Relaxed structures: Ag12In3Sn

In Ag12In3Sn, every Ag atom was replaced by Ni, Cu, Pd or Au. Each began in the structure of Ag12In3Sn, and the atoms and the lattice relaxed within its symmetry.

Ag12In3Sn (P4/mmm), relaxed in r2SCAN+rVV10:
{"group": "P4/mmm", "cell": {"a": 4.155, "c": 16.78}, "sites": [["Ag", "1a", 0, 0, 0], ["Ag", "1b", 0, 0, 0.5], ["Ag", "2g", 0, 0, 0.2488], ["Ag", "4i", 0, 0.5, 0.1241], ["Ag", "4i", 0, 0.5, 0.3729], ["In", "1c", 0.5, 0.5, 0], ["In", "2h", 0.5, 0.5, 0.2487], ["Sn", "1d", 0.5, 0.5, 0.5]]}

Ag12In3Sn (P4/mmm), relaxed in HSEsol:
{"group": "P4/mmm", "cell": {"a": 4.141, "c": 16.743}, "sites": [["Ag", "1a", 0, 0, 0], ["Ag", "1b", 0, 0, 0.5], ["Ag", "2g", 0, 0, 0.249], ["Ag", "4i", 0, 0.5, 0.1242], ["Ag", "4i", 0, 0.5, 0.3733], ["In", "1c", 0.5, 0.5, 0], ["In", "2h", 0.5, 0.5, 0.2487], ["Sn", "1d", 0.5, 0.5, 0.5]]}

Ni12In3Sn (P4/mmm), spin-polarized, relaxed in PBEsol:
{"group": "P4/mmm", "cell": {"a": 3.682, "c": 14.724}, "sites": [["In", "1c", 0.5, 0.5, 0], ["In", "2h", 0.5, 0.5, 0.2499], ["Ni", "1a", 0, 0, 0], ["Ni", "1b", 0, 0, 0.5], ["Ni", "2g", 0, 0, 0.251], ["Ni", "4i", 0, 0.5, 0.125], ["Ni", "4i", 0, 0.5, 0.376], ["Sn", "1d", 0.5, 0.5, 0.5]]}

Ni12In3Sn (P4/mmm), spin-polarized, relaxed in r2SCAN+rVV10:
{"group": "P4/mmm", "cell": {"a": 3.682, "c": 14.729}, "sites": [["In", "1c", 0.5, 0.5, 0], ["In", "2h", 0.5, 0.5, 0.2501], ["Ni", "1a", 0, 0, 0], ["Ni", "1b", 0, 0, 0.5], ["Ni", "2g", 0, 0, 0.2511], ["Ni", "4i", 0, 0.5, 0.1251], ["Ni", "4i", 0, 0.5, 0.3759], ["Sn", "1d", 0.5, 0.5, 0.5]]}

Ni12In3Sn (P4/mmm), spin-polarized, relaxed in HSEsol (doubtful):
{"group": "P4/mmm", "cell": {"a": 3.679, "c": 14.726}, "sites": [["In", "1c", 0.5, 0.5, 0], ["In", "2h", 0.5, 0.5, 0.2498], ["Ni", "1a", 0, 0, 0], ["Ni", "1b", 0, 0, 0.5], ["Ni", "2g", 0, 0, 0.2514], ["Ni", "4i", 0, 0.5, 0.1253], ["Ni", "4i", 0, 0.5, 0.3762], ["Sn", "1d", 0.5, 0.5, 0.5]]}

Ni12In3Sn (P4/mmm), spin-polarized, relaxed in HSE06 (doubtful):
{"group": "P4/mmm", "cell": {"a": 3.726, "c": 14.89}, "sites": [["In", "1c", 0.5, 0.5, 0], ["In", "2h", 0.5, 0.5, 0.2499], ["Ni", "1a", 0, 0, 0], ["Ni", "1b", 0, 0, 0.5], ["Ni", "2g", 0, 0, 0.2516], ["Ni", "4i", 0, 0.5, 0.1254], ["Ni", "4i", 0, 0.5, 0.3764], ["Sn", "1d", 0.5, 0.5, 0.5]]}

Cu12In3Sn (P4/mmm), relaxed in PBEsol:
{"group": "P4/mmm", "cell": {"a": 3.805, "c": 15.079}, "sites": [["Cu", "1a", 0, 0, 0], ["Cu", "1b", 0, 0, 0.5], ["Cu", "2g", 0, 0, 0.2508], ["Cu", "4i", 0, 0.5, 0.1249], ["Cu", "4i", 0, 0.5, 0.3753], ["In", "1c", 0.5, 0.5, 0], ["In", "2h", 0.5, 0.5, 0.2497], ["Sn", "1d", 0.5, 0.5, 0.5]]}

Cu12In3Sn (P4/mmm), relaxed in r2SCAN+rVV10:
{"group": "P4/mmm", "cell": {"a": 3.808, "c": 15.077}, "sites": [["Cu", "1a", 0, 0, 0], ["Cu", "1b", 0, 0, 0.5], ["Cu", "2g", 0, 0, 0.2508], ["Cu", "4i", 0, 0.5, 0.1249], ["Cu", "4i", 0, 0.5, 0.3753], ["In", "1c", 0.5, 0.5, 0], ["In", "2h", 0.5, 0.5, 0.2496], ["Sn", "1d", 0.5, 0.5, 0.5]]}

Cu12In3Sn (P4/mmm), relaxed in HSEsol:
{"group": "P4/mmm", "cell": {"a": 3.834, "c": 14.962}, "sites": [["Cu", "1a", 0, 0, 0], ["Cu", "1b", 0, 0, 0.5], ["Cu", "2g", 0, 0, 0.2512], ["Cu", "4i", 0, 0.5, 0.1248], ["Cu", "4i", 0, 0.5, 0.3756], ["In", "1c", 0.5, 0.5, 0], ["In", "2h", 0.5, 0.5, 0.2495], ["Sn", "1d", 0.5, 0.5, 0.5]]}

Cu12In3Sn (P4/mmm), relaxed in HSE06:
{"group": "P4/mmm", "cell": {"a": 3.888, "c": 15.169}, "sites": [["Cu", "1a", 0, 0, 0], ["Cu", "1b", 0, 0, 0.5], ["Cu", "2g", 0, 0, 0.2515], ["Cu", "4i", 0, 0.5, 0.1248], ["Cu", "4i", 0, 0.5, 0.3757], ["In", "1c", 0.5, 0.5, 0], ["In", "2h", 0.5, 0.5, 0.2496], ["Sn", "1d", 0.5, 0.5, 0.5]]}

Pd12In3Sn (P4/mmm), relaxed in PBEsol:
{"group": "P4/mmm", "cell": {"a": 3.977, "c": 15.84}, "sites": [["In", "1c", 0.5, 0.5, 0], ["In", "2h", 0.5, 0.5, 0.2494], ["Pd", "1a", 0, 0, 0], ["Pd", "1b", 0, 0, 0.5], ["Pd", "2g", 0, 0, 0.2505], ["Pd", "4i", 0, 0.5, 0.1249], ["Pd", "4i", 0, 0.5, 0.3757], ["Sn", "1d", 0.5, 0.5, 0.5]]}

Pd12In3Sn (P4/mmm), relaxed in r2SCAN+rVV10:
{"group": "P4/mmm", "cell": {"a": 3.985, "c": 15.9}, "sites": [["In", "1c", 0.5, 0.5, 0], ["In", "2h", 0.5, 0.5, 0.2495], ["Pd", "1a", 0, 0, 0], ["Pd", "1b", 0, 0, 0.5], ["Pd", "2g", 0, 0, 0.2507], ["Pd", "4i", 0, 0.5, 0.125], ["Pd", "4i", 0, 0.5, 0.3758], ["Sn", "1d", 0.5, 0.5, 0.5]]}

Pd12In3Sn (P4/mmm), relaxed in HSEsol:
{"group": "P4/mmm", "cell": {"a": 3.957, "c": 15.852}, "sites": [["In", "1c", 0.5, 0.5, 0], ["In", "2h", 0.5, 0.5, 0.2498], ["Pd", "1a", 0, 0, 0], ["Pd", "1b", 0, 0, 0.5], ["Pd", "2g", 0, 0, 0.2514], ["Pd", "4i", 0, 0.5, 0.1253], ["Pd", "4i", 0, 0.5, 0.3765], ["Sn", "1d", 0.5, 0.5, 0.5]]}

Pd12In3Sn (P4/mmm), relaxed in HSE06:
{"group": "P4/mmm", "cell": {"a": 3.998, "c": 16.049}, "sites": [["In", "1c", 0.5, 0.5, 0], ["In", "2h", 0.5, 0.5, 0.2499], ["Pd", "1a", 0, 0, 0], ["Pd", "1b", 0, 0, 0.5], ["Pd", "2g", 0, 0, 0.2517], ["Pd", "4i", 0, 0.5, 0.1253], ["Pd", "4i", 0, 0.5, 0.3768], ["Sn", "1d", 0.5, 0.5, 0.5]]}

Au12In3Sn (P4/mmm), unstable to distortion according to a learned potential, relaxed in PBEsol:
{"group": "P4/mmm", "cell": {"a": 4.15, "c": 16.776}, "sites": [["Au", "1a", 0, 0, 0], ["Au", "1b", 0, 0, 0.5], ["Au", "2g", 0, 0, 0.2477], ["Au", "4i", 0, 0.5, 0.1239], ["Au", "4i", 0, 0.5, 0.3722], ["In", "1c", 0.5, 0.5, 0], ["In", "2h", 0.5, 0.5, 0.2487], ["Sn", "1d", 0.5, 0.5, 0.5]]}

Au12In3Sn (P4/mmm), unstable to distortion according to a learned potential, relaxed in r2SCAN+rVV10:
{"group": "P4/mmm", "cell": {"a": 4.161, "c": 16.828}, "sites": [["Au", "1a", 0, 0, 0], ["Au", "1b", 0, 0, 0.5], ["Au", "2g", 0, 0, 0.2478], ["Au", "4i", 0, 0.5, 0.124], ["Au", "4i", 0, 0.5, 0.3721], ["In", "1c", 0.5, 0.5, 0], ["In", "2h", 0.5, 0.5, 0.2487], ["Sn", "1d", 0.5, 0.5, 0.5]]}

Au12In3Sn (P4/mmm), unstable to distortion according to a learned potential, relaxed in HSEsol:
{"group": "P4/mmm", "cell": {"a": 4.141, "c": 16.72}, "sites": [["Au", "1a", 0, 0, 0], ["Au", "1b", 0, 0, 0.5], ["Au", "2g", 0, 0, 0.2484], ["Au", "4i", 0, 0.5, 0.1242], ["Au", "4i", 0, 0.5, 0.3728], ["In", "1c", 0.5, 0.5, 0], ["In", "2h", 0.5, 0.5, 0.2488], ["Sn", "1d", 0.5, 0.5, 0.5]]}

Au12In3Sn (P4/mmm), unstable to distortion according to a learned potential, relaxed in HSE06:
{"group": "P4/mmm", "cell": {"a": 4.184, "c": 16.962}, "sites": [["Au", "1a", 0, 0, 0], ["Au", "1b", 0, 0, 0.5], ["Au", "2g", 0, 0, 0.2484], ["Au", "4i", 0, 0.5, 0.1242], ["Au", "4i", 0, 0.5, 0.3727], ["In", "1c", 0.5, 0.5, 0], ["In", "2h", 0.5, 0.5, 0.2488], ["Sn", "1d", 0.5, 0.5, 0.5]]}

Pd12In3Sn (P4/mmm), held on the lattice of Ag12In3Sn, relaxed in r2SCAN:
{"group": "P4/mmm", "cell": {"a": 4.185, "c": 16.882}, "sites": [["In", "1c", 0.5, 0.5, 0], ["In", "2h", 0.5, 0.5, 0.2495], ["Pd", "1a", 0, 0, 0], ["Pd", "1b", 0, 0, 0.5], ["Pd", "2g", 0, 0, 0.2524], ["Pd", "4i", 0, 0.5, 0.1254], ["Pd", "4i", 0, 0.5, 0.3774], ["Sn", "1d", 0.5, 0.5, 0.5]]}

Pd12In3Sn (P4/mmm), held on the lattice of Ag12In3Sn, relaxed in PBEsol:
{"group": "P4/mmm", "cell": {"a": 4.135, "c": 16.712}, "sites": [["In", "1c", 0.5, 0.5, 0], ["In", "2h", 0.5, 0.5, 0.2496], ["Pd", "1a", 0, 0, 0], ["Pd", "1b", 0, 0, 0.5], ["Pd", "2g", 0, 0, 0.2518], ["Pd", "4i", 0, 0.5, 0.1252], ["Pd", "4i", 0, 0.5, 0.3769], ["Sn", "1d", 0.5, 0.5, 0.5]]}

Pd12In3Sn (P4/mmm), held on the lattice of Ag12In3Sn, relaxed in r2SCAN+rVV10:
{"group": "P4/mmm", "cell": {"a": 4.155, "c": 16.78}, "sites": [["In", "1c", 0.5, 0.5, 0], ["In", "2h", 0.5, 0.5, 0.2495], ["Pd", "1a", 0, 0, 0], ["Pd", "1b", 0, 0, 0.5], ["Pd", "2g", 0, 0, 0.252], ["Pd", "4i", 0, 0.5, 0.1253], ["Pd", "4i", 0, 0.5, 0.377], ["Sn", "1d", 0.5, 0.5, 0.5]]}

Pd12In3Sn (P4/mmm), held on the lattice of Ag12In3Sn, relaxed in HSEsol:
{"group": "P4/mmm", "cell": {"a": 4.141, "c": 16.742}, "sites": [["In", "1c", 0.5, 0.5, 0], ["In", "2h", 0.5, 0.5, 0.2499], ["Pd", "1a", 0, 0, 0], ["Pd", "1b", 0, 0, 0.5], ["Pd", "2g", 0, 0, 0.2534], ["Pd", "4i", 0, 0.5, 0.1258], ["Pd", "4i", 0, 0.5, 0.3786], ["Sn", "1d", 0.5, 0.5, 0.5]]}

Pd12In3Sn (P4/mmm), held on the lattice of Ag12In3Sn, relaxed in HSE06:
{"group": "P4/mmm", "cell": {"a": 4.207, "c": 17.007}, "sites": [["In", "1c", 0.5, 0.5, 0], ["In", "2h", 0.5, 0.5, 0.2499], ["Pd", "1a", 0, 0, 0], ["Pd", "1b", 0, 0, 0.5], ["Pd", "2g", 0, 0, 0.2541], ["Pd", "4i", 0, 0.5, 0.126], ["Pd", "4i", 0, 0.5, 0.3794], ["Sn", "1d", 0.5, 0.5, 0.5]]}
